Crystal record: Tm4CrSi (P4/mcc)

The starting structure is that of Nb4FeSi (P4/mcc), with Nb replaced by Tm, and Fe replaced by Cr.

VASP relaxed the atoms and the lattice in PBE, with PBE PAW potentials (Si, Cr_pv, Tm_3), a 520 eV cutoff, Gaussian smearing of 0.1 eV and 5×3×3 k-points along the computed cell's own vectors. The spins are collinear and spin–orbit coupling is left out, so no moment has an orbital part. An atom's moment is the part within a sphere round it, so the atoms' moments needn't add up to the cell's. In a test, such moments on V to Ni lay typically 0.2 to 0.4 μB from measured ordered moments. In a test, a search of spin orders like the one below ended with antiparallel spins for three in four known antiferromagnets, and with parallel ones for seven in eight ferromagnets.

Computing times, on virtual CPUs of a shared server
Method | k-points | Work | Runs | Total CPU time
PBE (VASP) | 5×3×3 | 1 cell of 24 atoms, relaxed | 10 | 11 h
A total includes any relaxation, mostly from another method's geometry, and further runs for band edges, spin states, other properties or references, whose cells and meshes can differ.

The 4f electrons of Tm are frozen in the core, as in Tm³⁺, so no computed moment includes theirs. By Hund's rules the free ion has 7 μB, from spin and orbit together, and a crystal's field can lower that. The PBE formation energy is against the pure elements, each relaxed by the same method, and has no fitted corrections. In a test on known compounds, such values lay typically 0.05 eV per atom from measured enthalpies, and over 0.18 in one case of ten. It doesn't show whether the crystal is stable against other compounds.

The crystal is tetragonal (P4/mcc). Its 24-atom cell in fractional coordinates:
a, b, c = 5.778, 10.079, 10.079 Å; α, β, γ = 90°, 90°, 90°
Si 0.25 0.5 0
Si 0.75 0.5 0
Si 0.25 0 0.5
Si 0.75 0 0.5
Cr 0.25 0 0
Cr 0.75 0 0
Cr 0.25 0.5 0.5
Cr 0.75 0.5 0.5
Tm 0 0.7474 0.0827
Tm 0 0.4173 0.2474
Tm 0 0.2526 0.9173
Tm 0.5 0.2526 0.0827
Tm 0.5 0.5827 0.2474
Tm 0.5 0.4173 0.7526
Tm 0 0.5827 0.7526
Tm 0.5 0.7474 0.9173
Tm 0 0.2474 0.5827
Tm 0 0.9173 0.7474
Tm 0 0.7526 0.4173
Tm 0.5 0.7526 0.5827
Tm 0.5 0.0827 0.7474
Tm 0.5 0.9173 0.2526
Tm 0 0.0827 0.2526
Tm 0.5 0.2474 0.4173

Spin moments in μB, without the 4f electrons of Tm, in the same order of atoms:
PBE: 0.00 0.00 0.00 0.00 2.94 −2.94 −2.94 2.94 0.00 0.00 0.00 0.00 0.00 0.00 0.00 0.00 0.00 0.00 0.00 0.00 0.00 0.00 0.00 0.00

Net spin moment of the 24-atom cell, without the 4f electrons of Tm: PBE gives 0.00 μB
Formation energy: PBE gives −0.125 eV/atom
Volume: PBE gives 24.46 Å³ per atom

In PBE the state given has antiparallel spins that cancel, and no gap or one of under 0.1 eV. Its spins started with sizes of 3 μB on Cr. The cell was doubled to hold this order. The crystal was first relaxed from a start with parallel spins, and two other patterns of signs were then tried at that geometry. The lower lay 29 meV per atom of Cr below the first state, so it was relaxed in its turn and is the one given. The first had parallel spins, with a net moment of 7.71 μB for this cell. An order that wasn't tried may lie lower. The relaxation kept the symmetry of the atoms and their starting spins. Any distortions of under 0.02 Å were then averaged out.